Relaxed structures: Cd3SSeTe

In Cd3SSeTe, one S atom in 6 (site 2 of 2) was replaced by Cl, As or Br. All runs used one cell of 36 atoms, in which the atoms and the lattice relaxed.

Cl substituting for S (site 2 of 2) in Cd3SSeTe (P3m1), 1 in 6, spin-polarized, relaxed in r2SCAN (VASP):
{"group": "P31m", "cell": {"a": 7.661, "c": 21.477}, "sites": [["Cd", "1a", 0, 0, 0.0066], ["Cd", "1a", 0, 0, 0.3184], ["Cd", "1a", 0, 0, 0.666], ["Cd", "2b", "1/3", "2/3", 0.0139], ["Cd", "2b", "1/3", "2/3", 0.3206], ["Cd", "2b", "1/3", "2/3", 0.6654], ["Cd", "3c", 0, 0.332, 0.5041], ["Cd", "3c", 0, 0.3336, 0.8272], ["Cd", "3c", 0, 0.364, 0.1708], ["Cl", "1a", 0, 0, 0.1334], ["S", "2b", "1/3", "2/3", 0.1327], ["S", "3c", 0, 0.3331, 0.2876], ["Se", "1a", 0, 0, 0.7909], ["Se", "2b", "1/3", "2/3", 0.7904], ["Se", "3c", 0, 0.3329, 0.6278], ["Te", "1a", 0, 0, 0.4511], ["Te", "2b", "1/3", "2/3", 0.4527], ["Te", "3c", 0, 0.3368, 0.9616]]}

Cl substituting for S (site 2 of 2) in Cd3SSeTe (P3m1), 1 in 6, spin-polarized, relaxed in PBE (VASP):
{"group": "P31m", "cell": {"a": 7.734, "c": 21.72}, "sites": [["Cd", "1a", 0, 0, 0.006], ["Cd", "1a", 0, 0, 0.3183], ["Cd", "1a", 0, 0, 0.666], ["Cd", "2b", "1/3", "2/3", 0.0134], ["Cd", "2b", "1/3", "2/3", 0.3214], ["Cd", "2b", "1/3", "2/3", 0.6654], ["Cd", "3c", 0, 0.3315, 0.5039], ["Cd", "3c", 0, 0.3337, 0.8272], ["Cd", "3c", 0, 0.3684, 0.1718], ["Cl", "1a", 0, 0, 0.1328], ["S", "2b", "1/3", "2/3", 0.1323], ["S", "3c", 0, 0.3338, 0.2877], ["Se", "1a", 0, 0, 0.7908], ["Se", "2b", "1/3", "2/3", 0.7903], ["Se", "3c", 0, 0.3328, 0.6274], ["Te", "1a", 0, 0, 0.4507], ["Te", "2b", "1/3", "2/3", 0.4529], ["Te", "3c", 0, 0.337, 0.9616]]}

As substituting for S (site 2 of 2) in Cd3SSeTe (P3m1), 1 in 6, relaxed in r2SCAN (VASP):
{"group": "P31m", "cell": {"a": 7.555, "c": 21.673}, "sites": [["As", "1a", 0, 0, 0.8625], ["Cd", "1a", 0, 0, 0.3312], ["Cd", "1a", 0, 0, 0.6918], ["Cd", "1a", 0, 0, 0.9799], ["Cd", "2b", "1/3", "2/3", 0.3337], ["Cd", "2b", "1/3", "2/3", 0.6824], ["Cd", "2b", "1/3", "2/3", 0.9815], ["Cd", "3c", 0, 0.6646, 0.1694], ["Cd", "3c", 0, 0.6655, 0.8336], ["Cd", "3c", 0, 0.672, 0.4954], ["S", "2b", "1/3", "2/3", 0.8655], ["S", "3c", 0, 0.6613, 0.7126], ["Se", "1a", 0, 0, 0.2091], ["Se", "2b", "1/3", "2/3", 0.2112], ["Se", "3c", 0, 0.6683, 0.3735], ["Te", "1a", 0, 0, 0.554], ["Te", "2b", "1/3", "2/3", 0.5486], ["Te", "3c", 0, 0.6665, 0.0391]]}

As substituting for S (site 2 of 2) in Cd3SSeTe (P3m1), 1 in 6, relaxed in PBE (VASP):
{"group": "P31m", "cell": {"a": 7.624, "c": 21.906}, "sites": [["As", "1a", 0, 0, 0.1368], ["Cd", "1a", 0, 0, 0.0195], ["Cd", "1a", 0, 0, 0.3098], ["Cd", "1a", 0, 0, 0.6688], ["Cd", "2b", "1/3", "2/3", 0.0182], ["Cd", "2b", "1/3", "2/3", 0.3177], ["Cd", "2b", "1/3", "2/3", 0.6666], ["Cd", "3c", 0, 0.3289, 0.5047], ["Cd", "3c", 0, 0.3343, 0.1662], ["Cd", "3c", 0, 0.3353, 0.8309], ["S", "2b", "1/3", "2/3", 0.134], ["S", "3c", 0, 0.3383, 0.2871], ["Se", "1a", 0, 0, 0.7909], ["Se", "2b", "1/3", "2/3", 0.789], ["Se", "3c", 0, 0.3319, 0.6264], ["Te", "1a", 0, 0, 0.4468], ["Te", "2b", "1/3", "2/3", 0.4513], ["Te", "3c", 0, 0.3337, 0.9609]]}

Br substituting for S (site 2 of 2) in Cd3SSeTe (P3m1), 1 in 6, relaxed in r2SCAN (VASP):
{"group": "P31m", "cell": {"a": 7.672, "c": 21.544}, "sites": [["Br", "1a", 0, 0, 0.1333], ["Cd", "1a", 0, 0, 0.0002], ["Cd", "1a", 0, 0, 0.3183], ["Cd", "1a", 0, 0, 0.6666], ["Cd", "2b", "1/3", "2/3", 0.0138], ["Cd", "2b", "1/3", "2/3", 0.3224], ["Cd", "2b", "1/3", "2/3", 0.6648], ["Cd", "3c", 0, 0.3307, 0.5045], ["Cd", "3c", 0, 0.3348, 0.8259], ["Cd", "3c", 0, 0.3727, 0.1729], ["S", "2b", "1/3", "2/3", 0.1326], ["S", "3c", 0, 0.3347, 0.2888], ["Se", "1a", 0, 0, 0.7912], ["Se", "2b", "1/3", "2/3", 0.7894], ["Se", "3c", 0, 0.3322, 0.6278], ["Te", "1a", 0, 0, 0.4508], ["Te", "2b", "1/3", "2/3", 0.4539], ["Te", "3c", 0, 0.3403, 0.9603]]}

Br substituting for S (site 2 of 2) in Cd3SSeTe (P3m1), 1 in 6, relaxed in PBE (VASP):
{"group": "P31m", "cell": {"a": 7.743, "c": 21.786}, "sites": [["Br", "1a", 0, 0, 0.8671], ["Cd", "1a", 0, 0, 0.0007], ["Cd", "1a", 0, 0, 0.3334], ["Cd", "1a", 0, 0, 0.6816], ["Cd", "2b", "1/3", "2/3", 0.3352], ["Cd", "2b", "1/3", "2/3", 0.6772], ["Cd", "2b", "1/3", "2/3", 0.9861], ["Cd", "3c", 0, 0.6263, 0.8267], ["Cd", "3c", 0, 0.6651, 0.1737], ["Cd", "3c", 0, 0.6693, 0.4957], ["S", "2b", "1/3", "2/3", 0.8675], ["S", "3c", 0, 0.6649, 0.7112], ["Se", "1a", 0, 0, 0.2089], ["Se", "2b", "1/3", "2/3", 0.2107], ["Se", "3c", 0, 0.6678, 0.3726], ["Te", "1a", 0, 0, 0.5493], ["Te", "2b", "1/3", "2/3", 0.5461], ["Te", "3c", 0, 0.6591, 0.0396]]}
